Relaxed structures: AgBiSnS4

In AgBiSnS4, one Sn atom in 4 was replaced by Al, Si or Ti. All runs used one cell of 28 atoms, in which the atoms and the lattice relaxed.

AgBiSnS4 (Imma), relaxed in r2SCAN+rVV10:
{"group": "Imma", "cell": {"a": 7.724, "b": 7.898, "c": 11.125}, "sites": [["Ag", "4e", 0, 0.25, 0.6275], ["Bi", "4a", 0, 0, 0], ["S", "8h", 0, 0.0244, 0.2524], ["S", "8i", 0.2476, 0.25, 0.478], ["Sn", "4c", 0.25, 0.25, 0.25]]}

AgBiSnS4 (Imma), relaxed in HSE06:
{"group": "Imma", "cell": {"a": 7.746, "b": 7.963, "c": 11.195}, "sites": [["Ag", "4e", 0, 0.25, 0.6254], ["Bi", "4a", 0, 0, 0], ["S", "8h", 0, 0.0279, 0.251], ["S", "8i", 0.2491, 0.25, 0.0244], ["Sn", "4c", 0.25, 0.25, 0.25]]}

Al substituting for Sn in AgBiSnS4 (Imma), 1 in 4, relaxed in r2SCAN:
{"group": "P2/m", "cell": {"a": 7.66, "b": 7.849, "c": 11.137, "beta": 90.41}, "sites": [["Ag", "2m", 0.2558, 0, 0.8874], ["Ag", "2n", 0.2414, 0.5, 0.6257], ["Al", "1b", 0, 0.5, 0], ["Bi", "4o", 0.2433, 0.2519, 0.2447], ["S", "2m", 0.0089, 0, 0.7301], ["S", "2m", 0.4992, 0, 0.7299], ["S", "2n", 0.0068, 0.5, 0.7849], ["S", "2n", 0.4984, 0.5, 0.7711], ["S", "4o", 0.2401, 0.2817, 0.9987], ["S", "4o", 0.2494, 0.2272, 0.5009], ["Sn", "1c", 0, 0, 0.5], ["Sn", "1e", 0.5, 0.5, 0], ["Sn", "1g", 0.5, 0, 0.5]]}

Al substituting for Sn in AgBiSnS4 (Imma), 1 in 4, relaxed in PBEsol:
{"group": "P2/m", "cell": {"a": 7.641, "b": 7.745, "c": 11.001, "beta": 90.27}, "sites": [["Ag", "2m", 0.2544, 0, 0.8865], ["Ag", "2n", 0.2425, 0.5, 0.6273], ["Al", "1b", 0, 0.5, 0], ["Bi", "4o", 0.2435, 0.2514, 0.2453], ["S", "2m", 0.0106, 0, 0.7326], ["S", "2m", 0.4974, 0, 0.7327], ["S", "2n", 0.0082, 0.5, 0.7828], ["S", "2n", 0.4975, 0.5, 0.7684], ["S", "4o", 0.2389, 0.2801, 0.997], ["S", "4o", 0.2496, 0.2302, 0.5025], ["Sn", "1c", 0, 0, 0.5], ["Sn", "1e", 0.5, 0.5, 0], ["Sn", "1g", 0.5, 0, 0.5]]}

Al substituting for Sn in AgBiSnS4 (Imma), 1 in 4, relaxed in r2SCAN+rVV10:
{"group": "P2/m", "cell": {"a": 7.615, "b": 7.804, "c": 11.096, "beta": 90.42}, "sites": [["Ag", "2m", 0.2563, 0, 0.8891], ["Ag", "2n", 0.2409, 0.5, 0.6247], ["Al", "1b", 0, 0.5, 0], ["Bi", "4o", 0.2434, 0.2516, 0.2449], ["S", "2m", 0.0109, 0, 0.7305], ["S", "2m", 0.4976, 0, 0.7303], ["S", "2n", 0.0079, 0.5, 0.7843], ["S", "2n", 0.4973, 0.5, 0.7705], ["S", "4o", 0.2398, 0.2812, 0.9985], ["S", "4o", 0.2495, 0.2283, 0.5007], ["Sn", "1c", 0, 0, 0.5], ["Sn", "1e", 0.5, 0.5, 0], ["Sn", "1g", 0.5, 0, 0.5]]}

Al substituting for Sn in AgBiSnS4 (Imma), 1 in 4, relaxed in HSE06:
{"group": "P2/m", "cell": {"a": 7.655, "b": 7.81, "c": 11.186, "beta": 90.43}, "sites": [["Ag", "2m", 0.2568, 0, 0.8857], ["Ag", "2n", 0.2439, 0.5, 0.6259], ["Al", "1b", 0, 0.5, 0], ["Bi", "4o", 0.241, 0.2522, 0.2441], ["S", "2m", 0.0105, 0, 0.7276], ["S", "2m", 0.4975, 0, 0.272], ["S", "2n", 0.0097, 0.5, 0.7871], ["S", "2n", 0.4993, 0.5, 0.2262], ["S", "4o", 0.2406, 0.2822, 0.0005], ["S", "4o", 0.2487, 0.2255, 0.4993], ["Sn", "1c", 0, 0, 0.5], ["Sn", "1e", 0.5, 0.5, 0], ["Sn", "1g", 0.5, 0, 0.5]]}

Si substituting for Sn in AgBiSnS4 (Imma), 1 in 4, relaxed in r2SCAN:
{"group": "P2/m", "cell": {"a": 7.638, "b": 7.885, "c": 11.147, "beta": 90.1}, "sites": [["Ag", "2m", 0.2554, 0, 0.6289], ["Ag", "2n", 0.2519, 0.5, 0.886], ["Bi", "4o", 0.2562, 0.2494, 0.2461], ["S", "2m", 0.0018, 0, 0.775], ["S", "2m", 0.4908, 0, 0.7959], ["S", "2n", 0.0003, 0.5, 0.2685], ["S", "2n", 0.4932, 0.5, 0.7281], ["S", "4o", 0.2504, 0.2727, 0.5027], ["S", "4o", 0.2694, 0.214, 0.9984], ["Si", "1d", 0.5, 0, 0], ["Sn", "1a", 0, 0, 0], ["Sn", "1f", 0, 0.5, 0.5], ["Sn", "1h", 0.5, 0.5, 0.5]]}

Si substituting for Sn in AgBiSnS4 (Imma), 1 in 4, relaxed in PBEsol:
{"group": "P2/m", "cell": {"a": 7.628, "b": 7.777, "c": 10.99, "beta": 90.39}, "sites": [["Ag", "2m", 0.2559, 0, 0.6311], ["Ag", "2n", 0.2542, 0.5, 0.8852], ["Bi", "4o", 0.2553, 0.2498, 0.2465], ["S", "2m", 0.003, 0, 0.7717], ["S", "2m", 0.491, 0, 0.7927], ["S", "2n", 0.0029, 0.5, 0.7345], ["S", "2n", 0.4921, 0.5, 0.7307], ["S", "4o", 0.2504, 0.2693, 0.5043], ["S", "4o", 0.2713, 0.2152, 0.996], ["Si", "1d", 0.5, 0, 0], ["Sn", "1a", 0, 0, 0], ["Sn", "1f", 0, 0.5, 0.5], ["Sn", "1h", 0.5, 0.5, 0.5]]}

Si substituting for Sn in AgBiSnS4 (Imma), 1 in 4, relaxed in r2SCAN+rVV10:
{"group": "P2/m", "cell": {"a": 7.595, "b": 7.838, "c": 11.1, "beta": 90.16}, "sites": [["Ag", "2m", 0.2564, 0, 0.6284], ["Ag", "2n", 0.2522, 0.5, 0.888], ["Bi", "4o", 0.256, 0.2496, 0.2464], ["S", "2m", 0.0029, 0, 0.7742], ["S", "2m", 0.4901, 0, 0.7951], ["S", "2n", 0.0018, 0.5, 0.7319], ["S", "2n", 0.4913, 0.5, 0.7284], ["S", "4o", 0.2504, 0.2714, 0.5026], ["S", "4o", 0.2696, 0.2146, 0.9981], ["Si", "1d", 0.5, 0, 0], ["Sn", "1a", 0, 0, 0], ["Sn", "1f", 0, 0.5, 0.5], ["Sn", "1h", 0.5, 0.5, 0.5]]}

Si substituting for Sn in AgBiSnS4 (Imma), 1 in 4, relaxed in HSE06:
{"group": "P2/m", "cell": {"a": 7.62, "b": 7.906, "c": 11.156, "beta": 90.03}, "sites": [["Ag", "2m", 0.2487, 0, 0.8841], ["Ag", "2n", 0.2451, 0.5, 0.6291], ["Bi", "4o", 0.2433, 0.2508, 0.2456], ["S", "2m", 0.0042, 0, 0.7269], ["S", "2m", 0.4966, 0, 0.2698], ["S", "2n", 0.0079, 0.5, 0.7972], ["S", "2n", 0.5, 0.5, 0.7771], ["S", "4o", 0.2298, 0.2885, 0.9994], ["S", "4o", 0.2495, 0.2241, 0.502], ["Si", "1b", 0, 0.5, 0], ["Sn", "1c", 0, 0, 0.5], ["Sn", "1e", 0.5, 0.5, 0], ["Sn", "1g", 0.5, 0, 0.5]]}

Ti substituting for Sn in AgBiSnS4 (Imma), 1 in 4, relaxed in r2SCAN:
{"group": "P2/m", "cell": {"a": 7.658, "b": 7.899, "c": 11.166, "beta": 90.2}, "sites": [["Ag", "2m", 0.2546, 0, 0.8847], ["Ag", "2n", 0.2404, 0.5, 0.6248], ["Bi", "4o", 0.2459, 0.2506, 0.2465], ["S", "2m", 0.0061, 0, 0.7286], ["S", "2m", 0.4995, 0, 0.2705], ["S", "2n", 0.0051, 0.5, 0.7839], ["S", "2n", 0.4945, 0.5, 0.7743], ["S", "4o", 0.2392, 0.2804, 0.9993], ["S", "4o", 0.2501, 0.2263, 0.5011], ["Sn", "1c", 0, 0, 0.5], ["Sn", "1e", 0.5, 0.5, 0], ["Sn", "1g", 0.5, 0, 0.5], ["Ti", "1b", 0, 0.5, 0]]}

Ti substituting for Sn in AgBiSnS4 (Imma), 1 in 4, relaxed in PBEsol:
{"group": "P2/m", "cell": {"a": 7.63, "b": 7.789, "c": 11.019, "beta": 90.07}, "sites": [["Ag", "2m", 0.26, 0, 0.6254], ["Ag", "2n", 0.2476, 0.5, 0.8848], ["Bi", "4o", 0.2533, 0.2493, 0.2463], ["S", "2m", 0.0078, 0, 0.7701], ["S", "2m", 0.4941, 0, 0.7823], ["S", "2n", 0.0024, 0.5, 0.7321], ["S", "2n", 0.4923, 0.5, 0.7313], ["S", "4o", 0.2499, 0.2703, 0.502], ["S", "4o", 0.2634, 0.2209, 0.9971], ["Sn", "1a", 0, 0, 0], ["Sn", "1f", 0, 0.5, 0.5], ["Sn", "1h", 0.5, 0.5, 0.5], ["Ti", "1d", 0.5, 0, 0]]}

Ti substituting for Sn in AgBiSnS4 (Imma), 1 in 4, relaxed in r2SCAN+rVV10:
{"group": "P2/m", "cell": {"a": 7.613, "b": 7.854, "c": 11.123, "beta": 90.2}, "sites": [["Ag", "2m", 0.2551, 0, 0.8864], ["Ag", "2n", 0.2393, 0.5, 0.6238], ["Bi", "4o", 0.2462, 0.2505, 0.2467], ["S", "2m", 0.0078, 0, 0.729], ["S", "2m", 0.4988, 0, 0.7299], ["S", "2n", 0.006, 0.5, 0.7835], ["S", "2n", 0.4931, 0.5, 0.7736], ["S", "4o", 0.2392, 0.2796, 0.9992], ["S", "4o", 0.2502, 0.2274, 0.501], ["Sn", "1c", 0, 0, 0.5], ["Sn", "1e", 0.5, 0.5, 0], ["Sn", "1g", 0.5, 0, 0.5], ["Ti", "1b", 0, 0.5, 0]]}

Ti substituting for Sn in AgBiSnS4 (Imma), 1 in 4, relaxed in HSE06:
{"group": "P2/m", "cell": {"a": 7.645, "b": 7.919, "c": 11.176, "beta": 90.25}, "sites": [["Ag", "2m", 0.2544, 0, 0.8824], ["Ag", "2n", 0.2416, 0.5, 0.6248], ["Bi", "4o", 0.2451, 0.2509, 0.2462], ["S", "2m", 0.0036, 0, 0.727], ["S", "2m", 0.4959, 0, 0.2717], ["S", "2n", 0.0051, 0.5, 0.7858], ["S", "2n", 0.4971, 0.5, 0.7765], ["S", "4o", 0.2391, 0.2825, 0.0002], ["S", "4o", 0.2501, 0.2234, 0.5003], ["Sn", "1c", 0, 0, 0.5], ["Sn", "1e", 0.5, 0.5, 0], ["Sn", "1g", 0.5, 0, 0.5], ["Ti", "1b", 0, 0.5, 0]]}
